Relaxed structures: Sr4Zr4O11

In Sr4Zr4O11, one Zr atom in 8 (site 4 of 4) was replaced by Y or Ta. All runs used one cell of 38 atoms, in which the atoms and the lattice relaxed.

Sr4Zr4O11 (P1), relaxed in r2SCAN:
38
Lattice="-5.7982 5.8433 -0.0003 -5.8278 -5.8139 0.001 -0.0139 -5.8066 8.2201" pbc="T T T"
Sr -5.839 -5.796 0
O -5.375 -2.636 0.032
Sr -5.824 0.032 0
O -9.121 0.246 0.036
O -3.308 0.231 0.036
O -5.36 3.193 0.032
Sr -8.663 -2.88 0.053
Sr -8.648 2.948 0.052
O -7.039 -4.402 1.771
O -7.44 -1.48 1.83
O -1.627 -1.495 1.83
O -7.024 1.426 1.77
Zr -5.783 -2.742 2.073
Zr -8.699 0.189 2.079
Zr -2.886 0.174 2.079
Zr -5.768 3.086 2.072
O -4.124 -3.984 2.377
O -10.339 -1.076 2.411
O -4.526 -1.09 2.411
O -4.109 1.844 2.376
Sr -5.796 -5.527 4.103
Sr -8.726 -2.556 4.109
Sr -2.913 -2.57 4.109
Sr -5.781 0.301 4.102
O -8.316 -5.696 4.161
O -6.183 -2.869 4.157
O -0.37 -2.884 4.156
O -8.301 0.133 4.16
O -4.49 -1.152 5.85
O -4.505 -6.98 5.851
Zr -5.824 -8.559 6.193
Zr -2.907 -5.653 6.2
Zr -8.72 -5.638 6.201
Zr -5.809 -2.73 6.192
O -7.426 -7.258 6.549
O -7.142 -4.325 6.525
O -1.329 -4.34 6.524
O -7.411 -1.43 6.549

Sr4Zr4O11 (P1), relaxed in PBEsol:
38
Lattice="-5.7617 5.8149 0.0012 -5.7941 -5.7886 -0.0002 -0.0155 -5.778 8.1748" pbc="T T T"
O -5.326 -2.617 0.03
O -3.3 0.246 0.036
O -9.078 0.26 0.037
O -5.31 3.184 0.03
Sr -8.612 -2.892 0.054
Sr -8.596 2.909 0.055
O -6.985 -4.394 1.75
O -7.406 -1.487 1.807
O -1.628 -1.5 1.806
O -6.969 1.408 1.751
Zr -5.749 -2.727 2.056
Zr -8.643 0.185 2.066
Zr -2.865 0.172 2.065
Zr -5.732 3.075 2.057
O -4.092 -3.96 2.381
O -10.283 -1.065 2.409
O -4.505 -1.078 2.409
O -4.076 1.842 2.382
O -8.25 -5.687 4.139
Sr -5.755 -5.48 4.072
O -6.16 -2.863 4.134
O -0.382 -2.876 4.134
Sr -8.682 -2.532 4.082
Sr -2.904 -2.545 4.081
O -8.234 0.115 4.14
Sr -5.738 0.322 4.072
O -4.492 -6.937 5.804
O -4.476 -1.135 5.804
Zr -5.799 -8.507 6.155
Zr -8.66 -5.618 6.165
Zr -2.882 -5.631 6.165
Zr -5.782 -2.705 6.156
O -7.402 -7.241 6.544
O -7.093 -4.313 6.493
O -1.316 -4.327 6.492
O -7.386 -1.439 6.545
Sr -5.815 -11.55 8.169
Sr -5.799 -5.748 8.169

Sr4Zr4O11 (P1), relaxed in r2SCAN+rVV10:
38
Lattice="-5.7857 5.8225 0.0019 -5.8146 -5.7926 -0.0008 -0.0138 -5.7828 8.1938" pbc="T T T"
Sr -5.826 -5.776 0.002
O -5.356 -2.625 0.029
Sr -5.812 0.031 0.003
O -9.106 0.243 0.036
O -3.306 0.228 0.035
O -5.342 3.183 0.031
Sr -8.644 -2.869 0.054
Sr -8.63 2.938 0.056
O -7.02 -4.389 1.758
O -7.425 -1.476 1.817
O -1.625 -1.491 1.816
O -7.006 1.419 1.76
Zr -5.771 -2.732 2.066
Zr -8.679 0.188 2.074
Zr -2.879 0.173 2.074
Zr -5.756 3.076 2.068
O -4.11 -3.965 2.368
O -10.32 -1.066 2.407
O -4.52 -1.081 2.406
O -4.096 1.843 2.369
O -8.292 -5.671 4.145
Sr -5.784 -5.506 4.09
O -6.176 -2.857 4.142
O -0.376 -2.872 4.141
Sr -8.708 -2.552 4.104
Sr -2.908 -2.567 4.103
O -8.277 0.136 4.147
Sr -5.769 0.301 4.091
O -4.494 -6.949 5.824
O -4.48 -1.142 5.826
Zr -5.811 -8.526 6.173
Zr -8.702 -5.615 6.181
Zr -2.902 -5.63 6.181
Zr -5.796 -2.718 6.174
O -7.409 -7.227 6.532
O -7.125 -4.304 6.508
O -1.325 -4.319 6.508
O -7.394 -1.419 6.533

Y substituting for Zr (site 4 of 4) in Sr4Zr4O11 (P1), 1 in 8, spin-polarized, relaxed in r2SCAN:
38
Lattice="-5.8348 5.9096 -0.0051 -5.8429 -5.8583 0.0041 -0.0021 -5.8672 8.256" pbc="T T T"
Sr -5.761 0.072 0.032
O -5.368 3.255 0.023
Sr -8.714 -3.007 0.091
Sr -2.847 -2.923 0.116
Sr -0.058 -0.029 0.058
O -3.26 0.255 0.053
O -7.484 -1.594 1.75
O -6.95 1.458 1.716
O -7.033 -4.472 1.829
O -1.669 -1.542 1.875
Y -8.748 0.215 2.05
Zr -5.81 -2.752 2.065
Zr -2.889 0.173 2.108
Zr -5.796 3.123 2.087
O -4.582 -1.043 2.357
O -4.093 1.883 2.37
O -4.16 -3.909 2.453
O -10.49 -1.079 2.472
Sr -8.75 -2.512 4.042
Sr -5.802 -5.495 4.1
Sr -2.948 -2.566 4.094
Sr -5.815 0.316 4.065
O -8.361 -5.746 4.184
O -0.36 -2.982 4.206
O -6.219 -2.814 4.181
O -8.265 0.059 4.25
O -4.515 -7.056 5.908
O -4.544 -1.093 5.862
Zr -5.902 -8.591 6.238
Zr -2.862 -5.751 6.216
Zr -5.851 -2.711 6.222
Zr -8.701 -5.74 6.255
O -7.141 -4.376 6.509
O -7.478 -7.346 6.581
O -1.234 -4.437 6.563
O -7.457 -1.471 6.654
O -9.312 -5.399 8.137
O -5.369 -8.563 8.25

Y substituting for Zr (site 4 of 4) in Sr4Zr4O11 (P1), 1 in 8, spin-polarized, relaxed in r2SCAN+rVV10:
38
Lattice="-5.813 5.884 -0.0026 -5.831 -5.8428 0.0021 -0.0074 -5.8436 8.2321" pbc="T T T"
Sr -5.75 0.055 0.032
O -5.344 3.241 0.023
Sr -8.688 -3.001 0.09
Sr -2.838 -2.913 0.115
Sr -0.061 -0.033 0.059
O -3.255 0.25 0.051
O -7.463 -1.591 1.736
O -6.926 1.445 1.708
O -7.014 -4.463 1.819
O -1.665 -1.539 1.868
Y -8.724 0.208 2.043
Zr -5.794 -2.749 2.06
Zr -2.881 0.171 2.103
Zr -5.775 3.106 2.083
O -4.572 -1.039 2.351
O -4.074 1.878 2.367
O -4.145 -3.894 2.452
O -10.462 -1.08 2.467
Sr -8.728 -2.507 4.036
Sr -5.793 -5.483 4.09
Sr -2.937 -2.558 4.088
Sr -5.8 0.308 4.055
O -8.34 -5.727 4.172
O -0.364 -2.972 4.192
O -6.208 -2.806 4.168
O -8.239 0.055 4.236
O -4.534 -1.089 5.842
O -4.511 -7.03 5.883
Zr -5.888 -8.569 6.219
Zr -8.686 -5.721 6.237
Zr -2.865 -5.726 6.197
Zr -5.833 -2.708 6.206
O -7.121 -4.366 6.495
O -1.234 -4.422 6.545
O -7.463 -7.326 6.564
O -7.441 -1.472 6.636
O -9.299 -5.379 8.115
O -5.354 -8.535 8.226

Ta substituting for Zr (site 4 of 4) in Sr4Zr4O11 (P1), 1 in 8, spin-polarized, relaxed in r2SCAN:
38
Lattice="-5.7965 5.8181 -0.0045 -5.8141 -5.777 -0.0013 -0.0034 -5.7771 8.2045" pbc="T T T"
Sr -2.844 -2.851 0.045
O -5.375 -2.57 0.029
Sr -5.835 0.043 0.011
O -3.309 0.187 0.026
O -5.383 3.176 0.033
Sr -8.654 -2.821 0.07
O -9.035 0.174 0.106
O -7.057 -4.332 1.727
O -1.591 -1.46 1.834
O -7.1 1.423 1.805
O -7.419 -1.382 1.896
Zr -5.77 -2.721 2.073
Ta -8.682 0.197 2.075
Zr -2.88 0.177 2.081
Zr -5.762 3.075 2.078
O -4.117 -4.042 2.295
O -10.241 -1.052 2.354
O -4.489 -1.112 2.442
O -4.13 1.821 2.361
Sr -5.763 -5.508 4.082
O -6.145 -2.894 4.141
O -0.359 -2.854 4.141
Sr -2.898 -2.588 4.096
Sr -8.681 -2.537 4.115
O -8.364 0.216 4.076
Sr -5.799 0.283 4.112
O -8.288 -5.621 4.16
O -4.492 -6.934 5.808
O -4.485 -1.131 5.855
Zr -5.799 -8.507 6.188
Zr -8.692 -5.607 6.184
Zr -2.916 -5.606 6.194
Zr -5.784 -2.731 6.181
O -7.411 -1.421 6.415
O -7.411 -7.221 6.528
O -7.127 -4.295 6.549
O -1.31 -4.329 6.498
Sr -5.811 -11.529 8.201

Ta substituting for Zr (site 4 of 4) in Sr4Zr4O11 (P1), 1 in 8, spin-polarized, relaxed in PBEsol:
38
Lattice="-5.7458 5.7795 -0.0028 -5.7891 -5.7644 -0.0015 -0.0172 -5.7502 8.1661" pbc="T T T"
O -5.324 -2.589 0.034
Sr -5.788 0.021 0.004
O -3.297 0.236 0.023
Sr -8.572 2.899 0.037
O -5.329 3.136 0.024
Sr -8.607 -2.868 0.081
O -8.979 0.206 0.105
O -6.996 -4.349 1.724
O -1.609 -1.478 1.794
O -7.026 1.389 1.808
O -7.394 -1.409 1.86
Zr -5.737 -2.719 2.058
Ta -8.623 0.177 2.063
Zr -2.856 0.17 2.069
Zr -5.718 3.053 2.065
O -4.077 -4.014 2.32
O -10.198 -1.052 2.326
O -4.483 -1.093 2.418
O -4.074 1.826 2.377
O -8.234 -5.662 4.141
Sr -5.731 -5.469 4.061
O -6.124 -2.876 4.116
O -0.371 -2.824 4.129
Sr -2.896 -2.559 4.067
Sr -8.642 -2.522 4.102
O -8.3 0.154 4.064
Sr -5.758 0.301 4.08
O -4.507 -6.889 5.801
O -4.478 -1.115 5.824
Zr -8.636 -5.613 6.15
Zr -5.756 -2.719 6.149
Zr -5.793 -8.471 6.158
Zr -2.9 -5.591 6.166
O -7.406 -1.465 6.414
O -7.066 -4.316 6.488
O -1.294 -4.332 6.459
O -7.404 -7.225 6.564
Sr -11.53 -5.718 8.155

Ta substituting for Zr (site 4 of 4) in Sr4Zr4O11 (P1), 1 in 8, spin-polarized, relaxed in r2SCAN+rVV10:
38
Lattice="-5.7814 5.7971 -0.0031 -5.801 -5.7581 -0.0019 -0.0049 -5.7558 8.1813" pbc="T T T"
Sr -2.835 -2.83 0.045
O -5.357 -2.555 0.029
Sr -5.826 0.041 0.013
O -3.309 0.169 0.026
O -5.363 3.169 0.034
Sr -8.629 -2.806 0.07
O -9.019 0.16 0.106
O -7.04 -4.32 1.711
O -1.589 -1.456 1.833
O -7.082 1.416 1.792
O -7.403 -1.381 1.896
Zr -5.755 -2.714 2.067
Ta -8.663 0.195 2.07
Zr -2.874 0.177 2.076
Zr -5.747 3.061 2.073
O -4.104 -4.023 2.285
O -4.481 -1.107 2.445
O -10.218 -1.049 2.355
O -4.115 1.818 2.354
O -8.266 -5.588 4.148
Sr -5.755 -5.498 4.069
O -6.134 -2.895 4.129
O -0.364 -2.853 4.13
Sr -2.89 -2.581 4.089
Sr -8.659 -2.535 4.105
O -8.343 0.228 4.065
Sr -5.79 0.273 4.103
O -4.474 -6.92 5.778
O -4.466 -1.135 5.827
Zr -5.782 -8.483 6.17
Zr -8.678 -5.582 6.167
Zr -2.917 -5.583 6.176
Zr -5.766 -2.727 6.164
O -7.382 -1.405 6.395
O -7.386 -7.187 6.505
O -7.121 -4.271 6.544
O -1.318 -4.305 6.492
Sr -5.805 -11.493 8.176
